Relaxed structures: In3AlSb4

One point defect at a time was put into In3AlSb4: In-on-Al antisite; Sb-on-In antisite (site 1 of 3); Sb vacancy (site 4 of 4). The perfect cell has 32 atoms. Its lattice was held, and the atoms relaxed.

A neutral In-on-Al antisite in In3AlSb4 (P3m1), 32-atom cell, relaxed in r2SCAN:
{"group": "P3m1", "cell": {"a": 9.109, "c": 15.007}, "sites": [["Al", "3d", 0.5005, 0.0009, 0.0064], ["In", "1a", 0, 0, 0.0069], ["In", "1a", 0, 0, 0.5055], ["In", "1b", "1/3", "2/3", 0.2485], ["In", "1b", "1/3", "2/3", 0.762], ["In", "3d", 0.0015, 0.5007, 0.506], ["In", "3d", 0.3353, 0.1677, 0.2522], ["In", "3d", 0.3357, 0.1678, 0.7589], ["Sb", "1a", 0, 0, 0.316], ["Sb", "1a", 0, 0, 0.8194], ["Sb", "1b", "1/3", "2/3", 0.0591], ["Sb", "1b", "1/3", "2/3", 0.5737], ["Sb", "3d", 0.0021, 0.5011, 0.3176], ["Sb", "3d", 0.334, 0.167, 0.5707], ["Sb", "3d", 0.3452, 0.1726, 0.0633], ["Sb", "3d", 0.5003, 0.0006, 0.8279]]}

A neutral In-on-Al antisite in In3AlSb4 (P3m1), 32-atom cell, relaxed in PBEsol:
{"group": "P3m1", "cell": {"a": 9.068, "c": 14.925}, "sites": [["Al", "3d", 0.1671, 0.3342, 0.9931], ["In", "1a", 0, 0, 0.2378], ["In", "1a", 0, 0, 0.752], ["In", "1c", "2/3", "1/3", 0.4946], ["In", "1c", "2/3", "1/3", 0.993], ["In", "3d", 0.002, 0.501, 0.748], ["In", "3d", 0.0025, 0.5012, 0.2411], ["In", "3d", 0.1658, 0.3316, 0.4941], ["Sb", "1a", 0, 0, 0.426], ["Sb", "1a", 0, 0, 0.9413], ["Sb", "1c", "2/3", "1/3", 0.1806], ["Sb", "1c", "2/3", "1/3", 0.6839], ["Sb", "3d", 0.0007, 0.5003, 0.4293], ["Sb", "3d", 0.0114, 0.5057, 0.9368], ["Sb", "3d", 0.1655, 0.331, 0.6825], ["Sb", "3d", 0.167, 0.334, 0.172]]}

A neutral Sb-on-In antisite (site 1 of 3) in In3AlSb4 (P3m1), 32-atom cell, relaxed in r2SCAN:
{"group": "P3m1", "cell": {"a": 9.109, "c": 15.007}, "sites": [["Al", "1b", "1/3", "2/3", 0.0054], ["Al", "3d", 0.3318, 0.1659, 0.006], ["In", "1b", "1/3", "2/3", 0.5076], ["In", "1c", "2/3", "1/3", 0.76], ["In", "3d", 0.1665, 0.333, 0.7624], ["In", "3d", 0.1692, 0.3384, 0.2465], ["In", "3d", 0.3307, 0.1654, 0.5081], ["Sb", "1b", "1/3", "2/3", 0.3179], ["Sb", "1b", "1/3", "2/3", 0.8277], ["Sb", "1c", "2/3", "1/3", 0.0536], ["Sb", "1c", "2/3", "1/3", 0.2525], ["Sb", "1c", "2/3", "1/3", 0.5707], ["Sb", "3d", 0.1668, 0.3336, 0.0582], ["Sb", "3d", 0.1669, 0.3338, 0.5736], ["Sb", "3d", 0.3169, 0.1584, 0.319], ["Sb", "3d", 0.334, 0.167, 0.8278]]}

A neutral Sb-on-In antisite (site 1 of 3) in In3AlSb4 (P3m1), 32-atom cell, relaxed in PBEsol:
{"group": "P3m1", "cell": {"a": 9.068, "c": 14.925}, "sites": [["Al", "1b", "1/3", "2/3", 0.9951], ["Al", "3d", 0.3324, 0.1662, 0.993], ["In", "1b", "1/3", "2/3", 0.4911], ["In", "1c", "2/3", "1/3", 0.2413], ["In", "3d", 0.1661, 0.3322, 0.237], ["In", "3d", 0.17, 0.34, 0.7543], ["In", "3d", 0.3301, 0.165, 0.4926], ["Sb", "1b", "1/3", "2/3", 0.1732], ["Sb", "1b", "1/3", "2/3", 0.6812], ["Sb", "1c", "2/3", "1/3", 0.4307], ["Sb", "1c", "2/3", "1/3", 0.7457], ["Sb", "1c", "2/3", "1/3", 0.9436], ["Sb", "3d", 0.1666, 0.3332, 0.426], ["Sb", "3d", 0.167, 0.3339, 0.9425], ["Sb", "3d", 0.3145, 0.1572, 0.6818], ["Sb", "3d", 0.3354, 0.1677, 0.172]]}

A neutral Sb vacancy (site 4 of 4) in In3AlSb4 (P3m1), 32-atom cell, relaxed in r2SCAN:
{"group": "P3m1", "cell": {"a": 9.109, "c": 15.007}, "sites": [["Al", "1a", 0, 0, 0.0273], ["Al", "3d", 0.0073, 0.5036, 0.9989], ["In", "1a", 0, 0, 0.5019], ["In", "1b", "1/3", "2/3", 0.2513], ["In", "1b", "1/3", "2/3", 0.7652], ["In", "3d", 0.2885, 0.1443, 0.7673], ["In", "3d", 0.3345, 0.1672, 0.2482], ["In", "3d", 0.5006, 0.0011, 0.5097], ["Sb", "1a", 0, 0, 0.3125], ["Sb", "1b", "1/3", "2/3", 0.0608], ["Sb", "1b", "1/3", "2/3", 0.574], ["Sb", "3d", 0.3292, 0.1646, 0.5752], ["Sb", "3d", 0.3372, 0.1686, 0.0552], ["Sb", "3d", 0.5007, 0.0014, 0.3169], ["Sb", "3d", 0.5036, 0.0072, 0.8218]]}

A neutral Sb vacancy (site 4 of 4) in In3AlSb4 (P3m1), 32-atom cell, relaxed in PBEsol:
{"group": "P3m1", "cell": {"a": 9.068, "c": 14.925}, "sites": [["Al", "1c", "2/3", "1/3", 0.0055], ["Al", "3d", 0.1637, 0.3275, 0.0031], ["In", "1a", 0, 0, 0.2321], ["In", "1a", 0, 0, 0.7484], ["In", "1c", "2/3", "1/3", 0.4971], ["In", "3d", 0.1697, 0.3395, 0.488], ["In", "3d", 0.5008, 0.0015, 0.7564], ["In", "3d", 0.5348, 0.0696, 0.2197], ["Sb", "1a", 0, 0, 0.4249], ["Sb", "1a", 0, 0, 0.9395], ["Sb", "1c", "2/3", "1/3", 0.6869], ["Sb", "3d", 0.1692, 0.3384, 0.6829], ["Sb", "3d", 0.1727, 0.3453, 0.1812], ["Sb", "3d", 0.5005, 0.0009, 0.9496], ["Sb", "3d", 0.504, 0.0081, 0.4167]]}
